Relaxed structures: YCuSTe

In YCuSTe, a fraction x of the Y atoms was replaced by La. Every composition used one cell of 16 atoms with 4 of these sites, and the atoms and the lattice relaxed.

YCuSTe (P21/c), relaxed in vdW-DF3-opt1 (Quantum ESPRESSO):
{"group": "P2_1/c", "cell": {"a": 6.244, "b": 7.392, "c": 7.299, "beta": 93.18}, "sites": [["Cu", "4e", 0.4237, 0.1545, 0.9645], ["S", "4e", 0.0769, 0.2289, 0], ["Te", "4e", 0.3712, 0.6076, 0.2161], ["Y", "4e", 0.1418, 0.5228, 0.7744]]}

YCuSTe (P21/c), relaxed in r2SCAN+SOC (our DFT code):
{"group": "P2_1/c", "cell": {"a": 6.308, "b": 7.42, "c": 7.442, "beta": 92.71}, "sites": [["Cu", "4e", 0.4229, 0.1542, 0.9637], ["S", "4e", 0.0774, 0.2322, 0.9994], ["Te", "4e", 0.3791, 0.6116, 0.2241], ["Y", "4e", 0.1374, 0.5227, 0.7698]]}

LaY3Cu4S4Te4 (P1), relaxed in PBEsol (our DFT code):
16
Lattice="-0.0294 6.258 0.0207 7.4499 -0.0347 0.0135 -0.012 -0.4316 -7.2851" pbc="T T T"
Cu 1.163 2.232 -7.007
La 3.91 0.563 -5.672
Te 2.858 3.626 -5.657
Y 0.129 5.097 -5.274
Te 6.693 2.06 -5.167
Cu 4.831 3.358 -3.928
S 1.972 0.281 -3.593
S 5.441 5.499 -3.571
Cu 2.531 2.459 -3.338
Y 7.256 0.724 -1.973
Te 0.788 3.788 -2.022
Te 4.515 2.202 -1.597
Y 3.521 5.24 -1.643
Cu 6.283 3.489 -0.242
S 1.648 0.479 -0.032
S 5.741 5.671 -0.007

LaY3Cu4S4Te4 (P1), relaxed in r2SCAN (our DFT code):
16
Lattice="-0.0355 6.3684 0.0111 7.5217 -0.0422 0.0097 -0.0076 -0.4276 -7.4309" pbc="T T T"
Cu 1.158 2.261 -7.144
La 3.949 0.567 -5.782
Te 2.858 3.659 -5.738
Y 0.131 5.204 -5.413
Te 6.725 2.142 -5.309
Cu 4.861 3.433 -4.002
S 1.975 0.285 -3.668
S 5.505 5.599 -3.664
Cu 2.578 2.483 -3.404
Y 7.324 0.72 -2.006
Te 0.83 3.807 -2.033
Y 3.546 5.351 -1.716
Te 4.586 2.278 -1.648
Cu 6.364 3.573 -0.257
S 1.666 0.481 -0.035
S 5.778 5.774 -0.03

LaYCu2S2Te2 (Pc), relaxed in PBEsol (our DFT code):
{"group": "Pc", "cell": {"a": 6.301, "b": 7.53, "c": 7.335, "beta": 93.9}, "sites": [["Cu", "2a", 0.4257, 0.0881, 0.4612], ["Cu", "2a", 0.5671, 0.4001, 0.5409], ["La", "2a", 0.1452, 0.2792, 0.7787], ["S", "2a", 0.0803, 0.024, 0.4986], ["S", "2a", 0.9053, 0.4813, 0.4987], ["Te", "2a", 0.382, 0.3493, 0.2152], ["Te", "2a", 0.6331, 0.1362, 0.7768], ["Y", "2a", 0.8613, 0.2271, 0.2298]]}

LaYCu2S2Te2 (Pc), relaxed in r2SCAN (our DFT code):
{"group": "Pc", "cell": {"a": 6.415, "b": 7.612, "c": 7.478, "beta": 93.83}, "sites": [["Cu", "2a", 0.4224, 0.0913, 0.4595], ["Cu", "2a", 0.5707, 0.3973, 0.5402], ["La", "2a", 0.1436, 0.2788, 0.7786], ["S", "2a", 0.0797, 0.0236, 0.4987], ["S", "2a", 0.9065, 0.4825, 0.5006], ["Te", "2a", 0.388, 0.3537, 0.2173], ["Te", "2a", 0.6262, 0.1319, 0.7717], ["Y", "2a", 0.8628, 0.2267, 0.2334]]}

LaYCu2S2Te2 (Pc), relaxed in vdW-DF3-opt1 (Quantum ESPRESSO):
{"group": "Pc", "cell": {"a": 6.329, "b": 7.563, "c": 7.38, "beta": 93.82}, "sites": [["Cu", "2a", 0.4242, 0.089, 0.4627], ["Cu", "2a", 0.5672, 0.3983, 0.5394], ["La", "2a", 0.1462, 0.2792, 0.7788], ["S", "2a", 0.0787, 0.0241, 0.499], ["S", "2a", 0.9062, 0.4809, 0.4988], ["Te", "2a", 0.3816, 0.349, 0.2129], ["Te", "2a", 0.6342, 0.1356, 0.7783], ["Y", "2a", 0.8618, 0.2272, 0.2301]]}

LaYCu2S2Te2 (Pc), relaxed in r2SCAN+SOC (our DFT code):
{"group": "Pc", "cell": {"a": 6.413, "b": 7.612, "c": 7.481, "beta": 93.76}, "sites": [["Cu", "2a", 0.4224, 0.0914, 0.4595], ["Cu", "2a", 0.5705, 0.3972, 0.5398], ["La", "2a", 0.1436, 0.2788, 0.7786], ["S", "2a", 0.0797, 0.0235, 0.4989], ["S", "2a", 0.9064, 0.4826, 0.5009], ["Te", "2a", 0.388, 0.3537, 0.2169], ["Te", "2a", 0.6261, 0.1318, 0.7714], ["Y", "2a", 0.8632, 0.2268, 0.234]]}

La3YCu4S4Te4 (P1), relaxed in PBEsol (our DFT code):
16
Lattice="-0.0241 6.3464 0.0582 7.6133 -0.0285 0.0138 -0.0122 -0.4813 -7.3376" pbc="T T T"
S 1.685 0.088 -7.286
S 5.88 5.244 -7.221
Cu 1.196 2.289 -7.028
La 4.028 0.554 -5.685
Te 2.917 3.641 -5.644
Y 0.167 5.124 -5.306
Te 6.829 2.076 -5.224
Cu 4.941 3.325 -3.945
S 2.04 0.29 -3.697
S 5.578 5.477 -3.639
Cu 2.582 2.459 -3.324
La 7.397 0.728 -2.021
Te 0.78 3.823 -2.033
Te 4.583 2.237 -1.577
La 3.584 5.303 -1.574
Cu 6.417 3.554 -0.258

La3YCu4S4Te4 (P1), relaxed in r2SCAN (our DFT code):
16
Lattice="-0.03 6.4673 0.0613 7.702 -0.0357 0.0111 -0.009 -0.4928 -7.4737" pbc="T T T"
S 1.705 0.077 -7.417
S 5.95 5.344 -7.363
Cu 1.183 2.299 -7.143
La 4.077 0.549 -5.789
Te 2.921 3.668 -5.732
Y 0.169 5.222 -5.416
Te 6.872 2.15 -5.338
Cu 4.973 3.409 -4.023
S 2.062 0.291 -3.765
S 5.649 5.581 -3.717
Cu 2.633 2.487 -3.384
La 7.484 0.727 -2.062
Te 0.822 3.853 -2.035
Te 4.665 2.309 -1.626
La 3.62 5.41 -1.612
Cu 6.511 3.641 -0.264

LaCuSTe (P21/c), relaxed in HSE06 (our DFT code):
{"group": "P2_1/c", "cell": {"a": 6.516, "b": 7.772, "c": 7.504, "beta": 94.97}, "sites": [["Cu", "4e", 0.4289, 0.1616, 0.9572], ["La", "4e", 0.1442, 0.5294, 0.7769], ["S", "4e", 0.0901, 0.2286, 0.0006], ["Te", "4e", 0.3775, 0.6049, 0.2226]]}

LaCuSTe (P21/c), relaxed in PBEsol (our DFT code):
{"group": "P2_1/c", "cell": {"a": 6.39, "b": 7.694, "c": 7.377, "beta": 94.58}, "sites": [["Cu", "4e", 0.4328, 0.1575, 0.9573], ["La", "4e", 0.1439, 0.5293, 0.7768], ["S", "4e", 0.0956, 0.2279, 0.0008], ["Te", "4e", 0.3745, 0.6045, 0.2204]]}

LaCuSTe (P21/c), relaxed in vdW-DF3-opt1 (Quantum ESPRESSO):
{"group": "P2_1/c", "cell": {"a": 6.417, "b": 7.734, "c": 7.428, "beta": 94.5}, "sites": [["Cu", "4e", 0.4327, 0.1563, 0.9586], ["La", "4e", 0.1441, 0.529, 0.7768], ["S", "4e", 0.0946, 0.2276, 0.0009], ["Te", "4e", 0.3733, 0.6046, 0.2186]]}

LaCuSTe (P21/c), relaxed in r2SCAN+SOC (our DFT code):
{"group": "P2_1/c", "cell": {"a": 6.512, "b": 7.79, "c": 7.516, "beta": 94.67}, "sites": [["Cu", "4e", 0.4288, 0.1539, 0.9565], ["La", "4e", 0.1426, 0.5291, 0.7764], ["S", "4e", 0.0947, 0.2277, 0], ["Te", "4e", 0.3804, 0.6089, 0.2227]]}
